Ta2NbWO8 (P-1)

Ta2NbWO8 was derived from Nb3WO8 (C2/m; itself made from NbO2 by substitution) by replacing 66.7% of the Nb by Ta in an ordered pattern.

The geometry is from PBEsol (VASP, 520 eV cutoff) under symmetry constraints. Values from the machine-learned potential PET-OMAD-S follow a separate relaxation.

Computing times, on virtual CPUs of a shared server
Method | k-points | One run
PBEsol (VASP) | 6×6×6 | 3.3 min on 4 CPUs
PET-OMAD-S | n/a | under 1 s on 1 CPU
One run is the wall time to compute the 12-atom cell from scratch, at fixed geometry with those k-points, plus any analysis of its bands, orbitals and charges, which differs between methods.

A machine-learned potential finds that this structure, once disturbed, distorts and gains at least 5 meV per atom. The density of states is a broadened average over interpolated bands, and can be 20% or more from the value at the Fermi level itself.

data_Ta2NbWO8
_symmetry_space_group_name_H-M 'P-1'
_symmetry_Int_Tables_number 2
_cell_length_a 4.948
_cell_length_b 5.633
_cell_length_c 5.698
_cell_angle_alpha 60.45
_cell_angle_beta 89.82
_cell_angle_gamma 89.99
loop_
_atom_site_label
_atom_site_fract_x
_atom_site_fract_y
_atom_site_fract_z
O1 0.7148 0.3543 0.2852
O2 0.2147 0.1422 0.2114
O3 0.2804 0.139 0.7166
O4 0.2119 0.6471 0.2121
Ta1 0.5 0 0.5
Nb1 0.5 0.5 0.5
Ta2 0 0.5 0
W1 0 0 0

Property | Method and value
Formation energy (eV/atom) | PBEsol gives −2.488
Volume per atom (Å³) | PBEsol gives 11.51, PET-OMAD-S gives 11.50
Bulk modulus (GPa) | PET-OMAD-S gives 263
Density of states within 0.4 eV of E_F (states/eV per atom) | PBEsol gives 0.43

It has no band gap in PBEsol, and the states at the Fermi level are mainly W d, Ta d and Nb d.

At 0 K, PET-OMAD-S finds it unstable, with imaginary vibration at the zone centre (down to 178i cm⁻¹).